Relaxed structures: MnIr8

In MnIr8, one Ir atom in 24 (next to 10 Ir and 2 Mn) was replaced by Fe, Ni or Ru. All runs used one cell of 27 atoms, in which the atoms and the lattice relaxed.

Fe substituting for Ir (next to 10 Ir and 2 Mn) in MnIr8 (I4/mmm), 1 in 24, spin-polarized, relaxed in PBEsol:
{"group": "Fmm2", "cell": {"a": 11.348, "b": 11.388, "c": 11.39}, "sites": [["Fe", "4a", 0, 0, 0.6689], ["Ir", "4a", 0, 0, 0.336], ["Ir", "8c", 0, 0.1652, 0.8348], ["Ir", "8c", 0, 0.1667, 0.1639], ["Ir", "8d", 0.1605, 0, 0.5019], ["Ir", "8d", 0.1649, 0, 0.8338], ["Ir", "8d", 0.1667, 0, 0.1652], ["Ir", "16e", 0.1633, 0.1654, 0.6652], ["Ir", "16e", 0.1645, 0.1667, 0.9999], ["Ir", "16e", 0.1653, 0.1668, 0.3346], ["Mn", "4a", 0, 0, 0.9996], ["Mn", "8c", 0, 0.1679, 0.4989]]}

Fe substituting for Ir (next to 10 Ir and 2 Mn) in MnIr8 (I4/mmm), 1 in 24, spin-polarized, relaxed in r2SCAN (doubtful):
{"group": "Fmm2", "cell": {"a": 11.444, "b": 11.502, "c": 11.518}, "sites": [["Fe", "4a", 0, 0, 0.6729], ["Ir", "4a", 0, 0, 0.3345], ["Ir", "8c", 0, 0.1651, 0.8323], ["Ir", "8c", 0, 0.1673, 0.1656], ["Ir", "8d", 0.164, 0, 0.5012], ["Ir", "8d", 0.1668, 0, 0.8343], ["Ir", "8d", 0.1674, 0, 0.1662], ["Ir", "16e", 0.1651, 0.1657, 0.6663], ["Ir", "16e", 0.1659, 0.1673, 0.3334], ["Ir", "16e", 0.1665, 0.1665, 0.9993], ["Mn", "4a", 0, 0, 0.9996], ["Mn", "8c", 0, 0.1679, 0.4989]]}

Ni substituting for Ir (next to 10 Ir and 2 Mn) in MnIr8 (I4/mmm), 1 in 24, spin-polarized, relaxed in PBEsol:
{"group": "Fmm2", "cell": {"a": 11.359, "b": 11.382, "c": 11.394}, "sites": [["Ir", "4a", 0, 0, 0.3366], ["Ir", "8c", 0, 0.1662, 0.8355], ["Ir", "8c", 0, 0.1672, 0.164], ["Ir", "8d", 0.1626, 0, 0.5013], ["Ir", "8d", 0.1659, 0, 0.835], ["Ir", "8d", 0.1667, 0, 0.1654], ["Ir", "16e", 0.1639, 0.1667, 0.9997], ["Ir", "16e", 0.1648, 0.1661, 0.6655], ["Ir", "16e", 0.1653, 0.1668, 0.3345], ["Mn", "4a", 0, 0, 0.9993], ["Mn", "8c", 0, 0.1686, 0.4982], ["Ni", "4a", 0, 0, 0.6663]]}

Ni substituting for Ir (next to 10 Ir and 2 Mn) in MnIr8 (I4/mmm), 1 in 24, spin-polarized, relaxed in r2SCAN:
{"group": "Fmm2", "cell": {"a": 11.461, "b": 11.467, "c": 11.483}, "sites": [["Ir", "4a", 0, 0, 0.3351], ["Ir", "8c", 0, 0.1649, 0.8324], ["Ir", "8c", 0, 0.1673, 0.1656], ["Ir", "8d", 0.1655, 0, 0.5008], ["Ir", "8d", 0.1672, 0, 0.8342], ["Ir", "8d", 0.1672, 0, 0.1664], ["Ir", "16e", 0.1654, 0.1667, 0.9994], ["Ir", "16e", 0.1658, 0.1672, 0.3336], ["Ir", "16e", 0.1663, 0.1662, 0.6665], ["Mn", "4a", 0, 0, 0.9997], ["Mn", "8c", 0, 0.1668, 0.4999], ["Ni", "4a", 0, 0, 0.6687]]}

Ru substituting for Ir (next to 10 Ir and 2 Mn) in MnIr8 (I4/mmm), 1 in 24, spin-polarized, relaxed in PBEsol:
{"group": "Fmm2", "cell": {"a": 11.396, "b": 11.401, "c": 11.403}, "sites": [["Ir", "4a", 0, 0, 0.3358], ["Ir", "8c", 0, 0.1656, 0.8348], ["Ir", "8c", 0, 0.1666, 0.1641], ["Ir", "8d", 0.1625, 0, 0.5008], ["Ir", "8d", 0.1651, 0, 0.8339], ["Ir", "8d", 0.1657, 0, 0.1653], ["Ir", "16e", 0.1642, 0.1666, 0.9999], ["Ir", "16e", 0.1645, 0.166, 0.6652], ["Ir", "16e", 0.1654, 0.1667, 0.3347], ["Mn", "4a", 0, 0, 0], ["Mn", "8c", 0, 0.1662, 0.5005], ["Ru", "4a", 0, 0, 0.6657]]}
